Relaxed structures: VPt

In VPt, every Pt atom was replaced by Cu, Pd or Ag. Each began in the structure of VPt, and the atoms and the lattice relaxed within its symmetry.

VPt (Pmma), relaxed in PBEsol (our DFT code):
{"group": "Pmma", "cell": {"a": 4.351, "b": 2.67, "c": 4.746}, "sites": [["Pt", "2f", 0.25, 0.5, 0.3202], ["V", "2e", 0.25, 0, 0.83]]}

VPt (Pmma), relaxed in vdW-DF (SIESTA):
{"group": "Pmma", "cell": {"a": 4.458, "b": 2.738, "c": 4.863}, "sites": [["Pt", "2f", 0.25, 0.5, 0.3176], ["V", "2e", 0.25, 0, 0.8294]]}

VCu (Pmma), unstable to distortion according to a learned potential, relaxed in PBEsol (our DFT code):
{"group": "Pmma", "cell": {"a": 4.221, "b": 2.433, "c": 4.696}, "sites": [["Cu", "2f", 0.25, 0.5, 0.3542], ["V", "2e", 0.25, 0, 0.8474]]}

VCu (Pmma), unstable to distortion according to a learned potential, relaxed in vdW-DF (SIESTA):
{"group": "Pmma", "cell": {"a": 4.336, "b": 2.503, "c": 4.84}, "sites": [["Cu", "2f", 0.25, 0.5, 0.3553], ["V", "2e", 0.25, 0, 0.8505]]}

VPd (Pmma), relaxed in r2SCAN (our DFT code):
{"group": "Pmma", "cell": {"a": 4.34, "b": 2.663, "c": 4.813}, "sites": [["Pd", "2f", 0.25, 0.5, 0.3262], ["V", "2e", 0.25, 0, 0.8337]]}

VPd (Pmma), relaxed in vdW-DF (SIESTA):
{"group": "Pmma", "cell": {"a": 4.415, "b": 2.731, "c": 4.911}, "sites": [["Pd", "2f", 0.25, 0.5, 0.3244], ["V", "2e", 0.25, 0, 0.8347]]}

VAg (Pmma), relaxed in r2SCAN (our DFT code):
{"group": "Pmma", "cell": {"a": 4.465, "b": 2.636, "c": 5.155}, "sites": [["Ag", "2f", 0.25, 0.5, 0.3495], ["V", "2e", 0.25, 0, 0.8674]]}

VAg (Pmma), relaxed in vdW-DF (SIESTA):
{"group": "Pmma", "cell": {"a": 4.554, "b": 2.699, "c": 5.295}, "sites": [["Ag", "2f", 0.25, 0.5, 0.3503], ["V", "2e", 0.25, 0, 0.8737]]}

VCu (Pmma), held on the lattice of VPt, relaxed in PBEsol (our DFT code):
{"group": "Pmma", "cell": {"a": 4.351, "b": 2.67, "c": 4.746}, "sites": [["Cu", "2f", 0.25, 0.5, 0.346], ["V", "2e", 0.25, 0, 0.8416]]}

VCu (Pmma), held on the lattice of VPt, relaxed in r2SCAN (our DFT code):
{"group": "Pmma", "cell": {"a": 4.376, "b": 2.682, "c": 4.778}, "sites": [["Cu", "2f", 0.25, 0.5, 0.3464], ["V", "2e", 0.25, 0, 0.8423]]}

VCu (Pmma), held on the lattice of VPt, relaxed in vdW-DF (SIESTA):
{"group": "Pmma", "cell": {"a": 4.458, "b": 2.738, "c": 4.863}, "sites": [["Cu", "2f", 0.25, 0.5, 0.3477], ["V", "2e", 0.25, 0, 0.8475]]}
